Monoclinic In3Ga3As2PSb3 from first principles

This crystal was derived from InGaAsSb (Pm; itself made from GaSb by substitution) by replacing 33.3% of the As by P in an ordered pattern.

How was it computed?
We optimised the atoms and lattice with plane-wave PBEsol in VASP, keeping the symmetry. We then ran mBJ (VASP) on the result. For comparison we relaxed it with the machine-learned potential SevenNet-0.

Computing times, on virtual CPUs of a shared server
Method | k-points | One run
PBEsol (VASP) | 4×6×3 | 2.2 min on 4 CPUs
mBJ (VASP) | 4×6×3 | 5.5 min on 4 CPUs
HSE06 (VASP) | 2×3×2 | 5.8 min on 8 CPUs
SevenNet-0 | n/a | under 1 s on 1 CPU
One run is the wall time to compute the 12-atom cell from scratch, at fixed geometry with those k-points, plus any analysis of its bands, orbitals and charges, which differs between methods.

The formation energy's elemental references include orthorhombic P.

Where are the atoms?
data_In3Ga3As2PSb3
_symmetry_space_group_name_H-M 'Pm'
_symmetry_Int_Tables_number 6
_cell_length_a 7.426
_cell_length_b 4.287
_cell_length_c 10.516
_cell_angle_alpha 90
_cell_angle_beta 90.02
_cell_angle_gamma 90
loop_
_atom_site_label
_atom_site_fract_x
_atom_site_fract_y
_atom_site_fract_z
Ga1 0.9873 0 0.9944
Ga2 0.3545 0 0.6821
Ga3 0.8125 0.5 0.664
P1 0.5055 0.5 0.7434
As1 0.6797 0 0.0759
As2 0.8226 0.5 0.4283
In1 0.1497 0.5 0.3434
In2 0.5147 0.5 0.9875
In3 0.6794 0 0.3264
Sb1 0.1569 0.5 0.077
Sb2 0.3405 0 0.4333
Sb3 0.9968 0 0.7442

What is known of its stability?
At 0 K, SevenNet-0 finds no imaginary vibration in a supercell of 24 atoms. Its PBEsol energy of mixing from InGaAsSb and InGaPSb in the Pm structure is +8 meV/atom.

What does the calculation predict?
Band gap (eV): PBEsol gives 0.00, mBJ gives 0.30
Formation energy (eV/atom): PBEsol gives −0.135, SevenNet-0 gives −0.180
Volume per atom (Å³): PBEsol gives 27.90, SevenNet-0 gives 29.26
Bulk modulus (GPa): SevenNet-0 gives 42

It has no band gap in PBEsol.